Relaxed structures: RuIn3

Films of RuIn3 with (100) faces were cut to different thicknesses. Each has the bulk's composition, and bare surfaces. The in-plane lattice was held at the bulk's, and all atoms relaxed.

RuIn3 (Pnma), relaxed in r2SCAN:
{"group": "Pnma", "cell": {"a": 7.336, "b": 8.521, "c": 5.297}, "sites": [["In", "4c", 0.0112, 0.75, 0.4039], ["In", "8d", 0.1679, 0.5501, 0.8755], ["Ru", "4c", 0.1343, 0.25, 0.0877]]}

RuIn3 (Pnma), relaxed in PBEsol:
{"group": "Pnma", "cell": {"a": 7.27, "b": 8.462, "c": 5.272}, "sites": [["In", "4c", 0.0131, 0.75, 0.4016], ["In", "8d", 0.1698, 0.5495, 0.8767], ["Ru", "4c", 0.1322, 0.25, 0.0894]]}

The (100) surface of RuIn3 (Pnma), 3.6 Å film, relaxed in r2SCAN:
8
Lattice="8.5198 0 0 0 5.2972 0 0 0 15.4674" pbc="T T F"
In -0.001 0 6.215
In 4.261 0 6.215
Ru 2.13 0 7.733
Ru 6.39 0 7.735
In 2.13 2.649 7.732
In 6.39 2.649 7.735
In 0.001 0 9.252
In 4.259 0 9.252

The (100) surface of RuIn3 (Pnma), 3.6 Å film, relaxed in PBEsol:
8
Lattice="8.4619 0 0 0 5.2722 0 0 0 15.4674" pbc="T T F"
In 4.233 0 6.216
In 8.46 0 6.216
Ru 2.115 0 7.73
Ru 6.346 0 7.737
In 2.115 2.636 7.729
In 6.346 2.636 7.738
In 0.002 0 9.252
In 4.229 0 9.252

The (100) surface of RuIn3 (Pnma), 7.3 Å film, relaxed in r2SCAN:
16
Lattice="8.5198 0 0 0 5.2972 0 0 0 19.1005" pbc="T T F"
In 4.607 4.878 6.301
In 8.173 4.878 6.301
Ru 2.13 0.33 6.796
In 2.13 2.96 6.925
In 6.39 2.044 7.86
Ru 6.39 4.662 8.241
In 0.523 0.719 8.939
In 3.737 0.719 8.939
In 4.783 3.368 10.162
In 7.997 3.368 10.162
Ru 2.13 2.013 10.86
In 2.13 4.692 11.241
In 6.39 0.311 12.176
Ru 6.39 2.978 12.304
In 0.347 2.229 12.799
In 3.913 2.229 12.799

The (100) surface of RuIn3 (Pnma), 7.3 Å film, relaxed in PBEsol:
16
Lattice="8.4619 0 0 0 5.2722 0 0 0 19.1005" pbc="T T F"
In 4.561 4.835 6.324
In 8.132 4.835 6.324
Ru 2.115 0.352 6.883
In 2.115 2.987 7.29
In 6.346 2.044 7.836
Ru 6.346 4.652 8.289
In 0.472 0.691 8.981
In 3.759 0.691 8.981
In 4.703 3.328 10.119
In 7.99 3.328 10.119
Ru 2.115 2.016 10.812
In 2.115 4.68 11.264
In 6.346 0.351 11.811
Ru 6.346 2.988 12.218
In 0.33 2.199 12.776
In 3.901 2.199 12.776

The (100) surface of RuIn3 (Pnma), 10.9 Å film, relaxed in r2SCAN:
24
Lattice="8.5198 0 0 0 5.2972 0 0 0 22.7337" pbc="T T F"
In 2.13 2.711 6.429
In 4.696 4.757 6.476
In 8.084 4.757 6.476
Ru 2.13 0.095 6.61
In 6.39 1.995 8.162
Ru 6.39 4.625 8.602
In 0.698 0.705 8.861
In 3.562 0.705 8.861
In 4.358 3.346 10.026
In 8.422 3.346 10.026
Ru 2.13 1.971 10.878
In 6.39 0.613 11.084
In 2.13 4.684 11.65
Ru 6.39 3.326 11.856
In 0.098 1.951 12.708
In 4.162 1.951 12.708
In 4.957 4.593 13.873
In 7.822 4.593 13.873
Ru 2.13 0.672 14.132
In 2.13 3.303 14.572
Ru 6.39 5.203 16.124
In 0.436 0.54 16.258
In 3.824 0.54 16.258
In 6.39 2.587 16.304

The (100) surface of RuIn3 (Pnma), 10.9 Å film, relaxed in PBEsol:
24
Lattice="8.4619 0 0 0 5.2722 0 0 0 22.7337" pbc="T T F"
In 4.666 4.726 6.5
In 8.027 4.726 6.5
In 2.115 2.695 6.55
Ru 2.115 0.084 6.673
In 6.346 1.982 8.151
Ru 6.346 4.598 8.628
In 0.679 0.683 8.903
In 3.552 0.683 8.903
In 4.32 3.32 10.023
In 8.373 3.32 10.023
Ru 2.115 1.949 10.895
In 6.346 0.63 11.069
In 2.115 4.642 11.665
Ru 6.346 3.323 11.838
In 0.089 1.952 12.71
In 4.142 1.952 12.71
In 4.91 4.59 13.83
In 7.783 4.59 13.83
Ru 2.115 0.674 14.106
In 2.115 3.291 14.583
Ru 6.346 5.188 16.06
In 0.435 0.547 16.234
In 3.796 0.547 16.234
In 6.346 2.577 16.184
